Relaxed structures: TiNbGe2Si2

A uniaxial stress strained TiNbGe2Si2 along [010]. Positive strain is tensile. Indices refer to the conventional cell of the ordered crystal (C2). The atoms and the rest of the lattice relaxed, so that the only stress is the imposed one.

TiNbGe2Si2 (C2), relaxed in optB88-vdW (CP2K):
{"group": "C2", "cell": {"a": 4.979, "b": 8.661, "c": 5.047, "beta": 119.39}, "sites": [["Ge", "2a", 0, 0.1604, 0], ["Ge", "2b", 0, 0.584, 0.5], ["Nb", "2b", 0, 0.253, 0.5], ["Si", "2a", 0, 0.8454, 0], ["Si", "2b", 0, 0.9109, 0.5], ["Ti", "2a", 0, 0.4963, 0]]}

TiNbGe2Si2 (C2), -0.8% uniaxial strain along [010], relaxed in r2SCAN (VASP):
{"group": "C2", "cell": {"a": 4.902, "b": 8.446, "c": 4.999, "beta": 119.27}, "sites": [["Ge", "2a", 0, 0.159, 0], ["Ge", "2b", 0, 0.5856, 0.5], ["Nb", "2b", 0, 0.2521, 0.5], ["Si", "2a", 0, 0.8464, 0], ["Si", "2b", 0, 0.9095, 0.5], ["Ti", "2a", 0, 0.4974, 0]]}

TiNbGe2Si2 (C2), -0.8% uniaxial strain along [010], relaxed in PBEsol (GPAW):
{"group": "C2", "cell": {"a": 4.882, "b": 8.36, "c": 4.989, "beta": 119.22}, "sites": [["Ge", "2a", 0, 0.1614, 0], ["Ge", "2b", 0, 0.5841, 0.5], ["Nb", "2b", 0, 0.2513, 0.5], ["Si", "2a", 0, 0.8438, 0], ["Si", "2b", 0, 0.9112, 0.5], ["Ti", "2a", 0, 0.4982, 0]]}

TiNbGe2Si2 (C2), -0.8% uniaxial strain along [010], relaxed in optB88-vdW (CP2K):
{"group": "C2", "cell": {"a": 4.983, "b": 8.593, "c": 5.053, "beta": 119.4}, "sites": [["Ge", "2a", 0, 0.1607, 0], ["Ge", "2b", 0, 0.5839, 0.5], ["Nb", "2b", 0, 0.2525, 0.5], ["Si", "2a", 0, 0.8448, 0], ["Si", "2b", 0, 0.9114, 0.5], ["Ti", "2a", 0, 0.4968, 0]]}

TiNbGe2Si2 (C2), -1.6% uniaxial strain along [010], relaxed in r2SCAN (VASP):
{"group": "C2", "cell": {"a": 4.906, "b": 8.378, "c": 5.004, "beta": 119.27}, "sites": [["Ge", "2a", 0, 0.1593, 0], ["Ge", "2b", 0, 0.5856, 0.5], ["Nb", "2b", 0, 0.2517, 0.5], ["Si", "2a", 0, 0.8458, 0], ["Si", "2b", 0, 0.9099, 0.5], ["Ti", "2a", 0, 0.4978, 0]]}

TiNbGe2Si2 (C2), -1.6% uniaxial strain along [010], relaxed in PBEsol (GPAW):
{"group": "C2", "cell": {"a": 4.886, "b": 8.292, "c": 4.994, "beta": 119.21}, "sites": [["Ge", "2a", 0, 0.1616, 0], ["Ge", "2b", 0, 0.5841, 0.5], ["Nb", "2b", 0, 0.251, 0.5], ["Si", "2a", 0, 0.8434, 0], ["Si", "2b", 0, 0.9114, 0.5], ["Ti", "2a", 0, 0.4985, 0]]}

TiNbGe2Si2 (C2), -1.6% uniaxial strain along [010], relaxed in optB88-vdW (CP2K):
{"group": "C2", "cell": {"a": 4.988, "b": 8.523, "c": 5.059, "beta": 119.41}, "sites": [["Ge", "2a", 0, 0.1609, 0], ["Ge", "2b", 0, 0.5839, 0.5], ["Nb", "2b", 0, 0.252, 0.5], ["Si", "2a", 0, 0.8442, 0], ["Si", "2b", 0, 0.9117, 0.5], ["Ti", "2a", 0, 0.4973, 0]]}

TiNbGe2Si2 (C2), -2.4% uniaxial strain along [010], relaxed in r2SCAN (VASP):
{"group": "C2", "cell": {"a": 4.909, "b": 8.309, "c": 5.009, "beta": 119.26}, "sites": [["Ge", "2a", 0, 0.1596, 0], ["Ge", "2b", 0, 0.5855, 0.5], ["Nb", "2b", 0, 0.2514, 0.5], ["Si", "2a", 0, 0.8452, 0], ["Si", "2b", 0, 0.9102, 0.5], ["Ti", "2a", 0, 0.4981, 0]]}

TiNbGe2Si2 (C2), -2.4% uniaxial strain along [010], relaxed in PBEsol (GPAW):
{"group": "C2", "cell": {"a": 4.889, "b": 8.225, "c": 5.0, "beta": 119.2}, "sites": [["Ge", "2a", 0, 0.1618, 0], ["Ge", "2b", 0, 0.5842, 0.5], ["Nb", "2b", 0, 0.2508, 0.5], ["Si", "2a", 0, 0.8429, 0], ["Si", "2b", 0, 0.9116, 0.5], ["Ti", "2a", 0, 0.4987, 0]]}

TiNbGe2Si2 (C2), -2.4% uniaxial strain along [010], relaxed in optB88-vdW (CP2K):
{"group": "C2", "cell": {"a": 4.992, "b": 8.454, "c": 5.065, "beta": 119.4}, "sites": [["Ge", "2a", 0, 0.1611, 0], ["Ge", "2b", 0, 0.5839, 0.5], ["Nb", "2b", 0, 0.2517, 0.5], ["Si", "2a", 0, 0.8436, 0], ["Si", "2b", 0, 0.912, 0.5], ["Ti", "2a", 0, 0.4977, 0]]}

TiNbGe2Si2 (C2), -2.4% uniaxial strain along [010], other dimensions held, relaxed in r2SCAN (VASP):
{"group": "C2", "cell": {"a": 4.899, "b": 8.309, "c": 4.994, "beta": 119.27}, "sites": [["Ge", "2a", 0, 0.1596, 0], ["Ge", "2b", 0, 0.5855, 0.5], ["Nb", "2b", 0, 0.2515, 0.5], ["Si", "2a", 0, 0.8452, 0], ["Si", "2b", 0, 0.9102, 0.5], ["Ti", "2a", 0, 0.498, 0]]}

TiNbGe2Si2 (C2), -2.4% uniaxial strain along [010], other dimensions held, relaxed in PBEsol (GPAW):
{"group": "C2", "cell": {"a": 4.878, "b": 8.225, "c": 4.984, "beta": 119.22}, "sites": [["Ge", "2a", 0, 0.1618, 0], ["Ge", "2b", 0, 0.5841, 0.5], ["Nb", "2b", 0, 0.2509, 0.5], ["Si", "2a", 0, 0.843, 0], ["Si", "2b", 0, 0.9116, 0.5], ["Ti", "2a", 0, 0.4987, 0]]}

TiNbGe2Si2 (C2), -2.4% uniaxial strain along [010], other dimensions held, relaxed in optB88-vdW (CP2K):
{"group": "C2", "cell": {"a": 4.979, "b": 8.454, "c": 5.047, "beta": 119.39}, "sites": [["Ge", "2a", 0, 0.161, 0], ["Ge", "2b", 0, 0.584, 0.5], ["Nb", "2b", 0, 0.2518, 0.5], ["Si", "2a", 0, 0.8437, 0], ["Si", "2b", 0, 0.9119, 0.5], ["Ti", "2a", 0, 0.4976, 0]]}
